Crystal record: SrNbO2Te (P4/mmm)

This crystal was derived from SrNbO2S (P4/mmm; itself made from SrNbO3 by substitution) by replacing S by Te.

VASP relaxed the cell in LDA, with PBE PAW potentials (O, Sr_sv, Nb_sv, Te), a 520 eV cutoff, Gaussian smearing of 0.1 eV. A copy was also relaxed with the machine-learned potential MACE-MPA-0.

Computing times, on virtual CPUs of a shared server
Method | k-points | One run
LDA (VASP) | 9×9×8 | 59 s on 1 CPU
rSCAN (VASP) | 9×9×8 | 4.1 min on 1 CPU
MACE-MPA-0 | n/a | under 1 s on 1 CPU
One run is the wall time to compute the 5-atom cell from scratch, at fixed geometry with those k-points, plus any analysis of its bands, orbitals and charges, which differs between methods.

A machine-learned potential finds that this structure, once disturbed, distorts and gains at least 293 meV per atom. The density of states is a broadened average over interpolated bands, and can be 20% or more from the value at the Fermi level itself.

The crystal is tetragonal (P4/mmm). Its primitive cell in POSCAR format:
SrNbO2Te
1.0
4.1293 0 0
0 4.1293 0
0 0 5.506
O Te Sr Nb
2 1 1 1
Direct
0.5 0 0
0 0.5 0
0 0 0.5
0.5 0.5 0.5
0 0 0

At 0 K, MACE-MPA-0 finds it unstable, with imaginary vibration at the zone centre (down to 298i cm⁻¹).

Property | LDA | MACE-MPA-0
Formation energy (eV/atom) | −1.967 | −1.816
Volume per atom (Å³) | 18.78 | 20.12
Bulk modulus (GPa) | 112 | 90
Density of states at E_F (states/eV per atom) | 0.40 | n/a
Shear modulus (GPa) | 44 | 37

It has no band gap in LDA, and the states at the Fermi level are mainly Nb d.